Relaxed structures: Na2SO3

One point defect at a time was put into Na2SO3: O vacancy; Na vacancy (site 3 of 3); S vacancy. The perfect cell has 36 atoms. Its lattice was held, and the atoms relaxed.

Na2SO3 (P-3), relaxed in r2SCAN:
{"group": "P-3", "cell": {"a": 5.45, "c": 6.053}, "sites": [["Na", "1a", 0, 0, 0], ["Na", "1b", 0, 0, 0.5], ["Na", "2d", "1/3", "2/3", 0.1607], ["O", "6g", 0.1213, 0.3809, 0.7669], ["S", "2d", "1/3", "2/3", 0.6641]]}

Na2SO3 (P-3), relaxed in PBEsol:
{"group": "P-3", "cell": {"a": 5.465, "c": 6.11}, "sites": [["Na", "1a", 0, 0, 0], ["Na", "1b", 0, 0, 0.5], ["Na", "2d", "1/3", "2/3", 0.8366], ["O", "6g", 0.119, 0.7382, 0.2338], ["S", "2d", "1/3", "2/3", 0.336]]}

A neutral O vacancy in Na2SO3 (P-3), 36-atom cell, relaxed in r2SCAN:
35
Lattice="5.4503 0 6.0531 -2.7251 4.7201 6.0531 -2.7251 -4.7201 6.0531" pbc="T T T"
Na 0.034 -0.022 2.946
O -1.329 -1.11 4.57
O 1.714 -0.49 4.619
Na 0.029 0.001 6.069
Na 2.688 -1.603 7.027
Na 0.037 3.237 6.99
Na -2.699 -1.584 7.099
O -1.309 -3.545 7.425
O -1.733 0.582 7.402
O 3.684 0.565 7.439
O 0.346 -1.775 7.484
O 1.351 1.25 7.517
O -2.336 2.92 7.45
S 0.014 -3.139 8.092
S -2.713 1.563 8.052
S 2.731 1.577 8.091
Na -0.09 -0.028 9.123
S 2.755 -1.523 10.061
S -0.058 3.191 10.067
S -2.735 -1.787 10.158
O 2.465 -2.877 10.723
O -3.809 -0.746 10.73
O 1.756 -0.552 10.695
O -0.451 1.86 10.721
O 1.306 3.531 10.676
O -1.342 -1.311 10.786
Na 0.103 -3.119 11.145
Na -2.826 1.474 11.087
Na 2.676 1.654 11.127
Na -0.004 -0.004 12.095
Na 2.711 4.707 12.09
O 0.389 -1.801 13.519
O 1.378 1.23 13.486
O -1.678 0.62 13.551
Na 0.06 -0.022 15.142

A neutral O vacancy in Na2SO3 (P-3), 36-atom cell, relaxed in PBEsol:
35
Lattice="5.4654 0 6.1104 -2.7327 4.7332 6.1104 -2.7327 -4.7332 6.1104" pbc="T T T"
Na 0.037 -0.039 2.969
O -1.325 -1.124 4.606
O 1.72 -0.481 4.652
Na 0.028 -0.012 6.128
Na 2.7 -1.607 7.112
Na 0.047 3.236 7.063
Na -2.712 -1.591 7.201
O -1.323 -3.542 7.506
O -1.739 0.566 7.482
O 3.693 0.556 7.52
O -2.32 2.923 7.499
O 0.363 -1.783 7.565
O 1.349 1.254 7.589
S -2.713 1.571 8.123
S 0.013 -3.152 8.173
S 2.737 1.579 8.169
Na -0.09 -0.033 9.211
S 2.759 -1.523 10.156
S -0.06 3.197 10.163
S -2.752 -1.776 10.257
O 2.45 -2.879 10.826
O -3.812 -0.708 10.816
O 1.768 -0.531 10.789
O -0.467 1.865 10.825
O 1.313 3.532 10.776
O -1.346 -1.324 10.885
Na 0.095 -3.13 11.236
Na -2.833 1.489 11.173
Na 2.689 1.657 11.217
Na -0.005 -0.004 12.209
Na 2.72 4.725 12.201
O 0.395 -1.807 13.649
O 1.381 1.243 13.619
O -1.693 0.605 13.684
Na 0.056 -0.019 15.284

A neutral Na vacancy (site 3 of 3) in Na2SO3 (P-3), 36-atom cell, spin-polarized, relaxed in r2SCAN:
{"group": "R3", "cell": {"a": 9.44, "c": 18.159}, "sites": [["Na", "3a", 0, 0, 0.2791], ["Na", "3a", 0, 0, 0.9511], ["Na", "9b", 0.0088, 0.6845, 0.6638], ["Na", "9b", 0.0173, 0.6778, 0.1701], ["Na", "9b", 0.0311, 0.348, 0.0517], ["O", "9b", 0.0262, 0.8665, 0.4104], ["O", "9b", 0.0352, 0.8726, 0.0767], ["O", "9b", 0.0651, 0.8926, 0.7501], ["O", "9b", 0.149, 0.3664, 0.2646], ["O", "9b", 0.1706, 0.3932, 0.5812], ["O", "9b", 0.1746, 0.3741, 0.9195], ["S", "3a", 0, 0, 0.1112], ["S", "3a", 0, 0, 0.4458], ["S", "3a", 0, 0, 0.7719], ["S", "9b", 0.0083, 0.337, 0.8881]]}

A neutral Na vacancy (site 3 of 3) in Na2SO3 (P-3), 36-atom cell, spin-polarized, relaxed in PBEsol:
{"group": "R3", "cell": {"a": 9.466, "c": 18.331}, "sites": [["Na", "3a", 0, 0, 0.2786], ["Na", "3a", 0, 0, 0.9501], ["Na", "9b", 0.0086, 0.6856, 0.6641], ["Na", "9b", 0.0156, 0.6761, 0.1696], ["Na", "9b", 0.0278, 0.347, 0.0522], ["O", "9b", 0.0304, 0.8687, 0.4105], ["O", "9b", 0.0388, 0.8747, 0.0768], ["O", "9b", 0.0676, 0.8944, 0.75], ["O", "9b", 0.1504, 0.3666, 0.263], ["O", "9b", 0.1704, 0.3933, 0.5818], ["O", "9b", 0.1758, 0.3752, 0.9198], ["S", "3a", 0, 0, 0.1111], ["S", "3a", 0, 0, 0.4457], ["S", "3a", 0, 0, 0.7739], ["S", "9b", 0.0092, 0.3369, 0.8882]]}

A neutral S vacancy in Na2SO3 (P-3), 36-atom cell, spin-polarized, relaxed in r2SCAN:
{"group": "R3", "cell": {"a": 9.44, "c": 18.159}, "sites": [["Na", "3a", 0, 0, 0.2891], ["Na", "3a", 0, 0, 0.6163], ["Na", "3a", 0, 0, 0.9459], ["Na", "9b", 0.0012, 0.312, 0.3903], ["Na", "9b", 0.0062, 0.6695, 0.6657], ["Na", "9b", 0.0085, 0.6728, 0.1659], ["O", "9b", 0.0164, 0.8793, 0.4073], ["O", "9b", 0.0442, 0.8784, 0.745], ["O", "9b", 0.0523, 0.8848, 0.0771], ["O", "9b", 0.1646, 0.3787, 0.9207], ["O", "9b", 0.1659, 0.3822, 0.2579], ["O", "9b", 0.1685, 0.3806, 0.5863], ["S", "3a", 0, 0, 0.1115], ["S", "3a", 0, 0, 0.7793], ["S", "9b", 0.0002, 0.3314, 0.5547]]}

A neutral S vacancy in Na2SO3 (P-3), 36-atom cell, spin-polarized, relaxed in PBEsol:
{"group": "R3", "cell": {"a": 9.466, "c": 18.331}, "sites": [["Na", "3a", 0, 0, 0.2902], ["Na", "3a", 0, 0, 0.6162], ["Na", "3a", 0, 0, 0.9444], ["Na", "9b", 0.001, 0.3089, 0.3919], ["Na", "9b", 0.0074, 0.6705, 0.6658], ["Na", "9b", 0.009, 0.6732, 0.1656], ["O", "9b", 0.0148, 0.8788, 0.4069], ["O", "9b", 0.0489, 0.8814, 0.7452], ["O", "9b", 0.054, 0.8857, 0.0772], ["O", "9b", 0.1655, 0.3801, 0.9204], ["O", "9b", 0.1666, 0.3837, 0.2583], ["O", "9b", 0.1695, 0.3823, 0.5852], ["S", "3a", 0, 0, 0.1113], ["S", "3a", 0, 0, 0.7792], ["S", "9b", 0.0023, 0.3351, 0.2214]]}
